Relaxed structures: TiTaGeSi3

Hydrostatic pressure was applied to TiTaGeSi3. The atoms and the lattice relaxed at each pressure.

TiTaGeSi3 (C2), at 1.5 GPa, relaxed in PBEsol (VASP):
{"group": "C2", "cell": {"a": 4.804, "b": 8.292, "c": 4.935, "beta": 119.07}, "sites": [["Ge", "2b", 0, 0.908, 0.5], ["Si", "2a", 0, 0.1609, 0], ["Si", "2a", 0, 0.8363, 0], ["Si", "2b", 0, 0.5939, 0.5], ["Ta", "2a", 0, 0.5016, 0], ["Ti", "2b", 0, 0.2493, 0.5]]}

TiTaGeSi3 (C2), at 3 GPa, relaxed in PBEsol (VASP):
{"group": "C2", "cell": {"a": 4.791, "b": 8.262, "c": 4.923, "beta": 119.05}, "sites": [["Ge", "2b", 0, 0.9081, 0.5], ["Si", "2a", 0, 0.161, 0], ["Si", "2a", 0, 0.8363, 0], ["Si", "2b", 0, 0.5938, 0.5], ["Ta", "2a", 0, 0.5016, 0], ["Ti", "2b", 0, 0.2493, 0.5]]}

TiTaGeSi3 (C2), at 4.5 GPa, relaxed in PBEsol (VASP):
{"group": "C2", "cell": {"a": 4.777, "b": 8.234, "c": 4.912, "beta": 119.03}, "sites": [["Ge", "2b", 0, 0.9082, 0.5], ["Si", "2a", 0, 0.161, 0], ["Si", "2a", 0, 0.8362, 0], ["Si", "2b", 0, 0.5937, 0.5], ["Ta", "2a", 0, 0.5015, 0], ["Ti", "2b", 0, 0.2494, 0.5]]}

TiTaGeSi3 (C2), at 6 GPa, relaxed in PBEsol (VASP):
{"group": "C2", "cell": {"a": 4.765, "b": 8.207, "c": 4.901, "beta": 119.01}, "sites": [["Ge", "2b", 0, 0.9083, 0.5], ["Si", "2a", 0, 0.1611, 0], ["Si", "2a", 0, 0.8362, 0], ["Si", "2b", 0, 0.5936, 0.5], ["Ta", "2a", 0, 0.5015, 0], ["Ti", "2b", 0, 0.2494, 0.5]]}
